Crystal record: PbSi2N4 (P21/m)

This crystal was built from GeSi2N4 (P21/m; itself made from Si3N4 by substitution) by replacing Ge by Hf, then replacing Hf by Pb.

VASP relaxed the cell in PBEsol, with PBE PAW potentials (N, Si, Pb_d), a 520 eV cutoff, Gaussian smearing of 0.02 eV. That geometry also served for the hybrid HSE06@PBE (GPAW). A copy was also relaxed with the machine-learned potential PET-OMAD-S.

Computing times, on virtual CPUs of a shared server
Method | k-points | One run
PBEsol (VASP) | 4×8×4 | not given
LAK (VASP) | 4×8×4 | not given
HSE06@PBE (GPAW) | 2×5×2 | 3.7 min on 4 CPUs
PET-OMAD-S | n/a | under 1 s on 1 CPU
One run is the wall time to compute the 14-atom cell from scratch, at fixed geometry with those k-points, plus any analysis of its bands, orbitals and charges, which differs between methods.

Spin-orbit coupling is left out of the properties listed below, though the crystal holds Pb.

The crystal is monoclinic, P21/m (No. 11), with a = 8.087 Å, b = 3.084 Å, c = 8.308 Å, β = 118.9°. Its sites are N 2e (0.703, 1/4, 0.355), 2e (0.027, 1/4, 0.693), 2e (0.288, 1/4, 0.355), 2e (0.693, 1/4, 0.020); Si 2e (0.219, 3/4, 0.411), 2e (0.845, 1/4, 0.252); Pb 2e (0.407, 1/4, 0.171).

At 0 K, PET-OMAD-S finds it unstable, with imaginary vibration in a supercell of 56 atoms (down to 32i cm⁻¹).

Band gap (eV): PBEsol gives 0.94, HSE06@PBE gives 2.22
Formation energy (eV/atom): PBEsol gives −0.375, PET-OMAD-S gives −0.359
Volume per atom (Å³): PBEsol gives 12.96, PET-OMAD-S gives 12.97
Bulk modulus (GPa): PET-OMAD-S gives 170
Harmonic-mean electron mass (m_e): PBEsol gives 0.407

In PBEsol the gap is nearly direct; the valence edge is mainly N p; the conduction edge is mainly N p, N s and Pb s. The tight-binding model GFN1-xTB disagrees on the harmonic-mean electron mass, giving 0.615 m_e.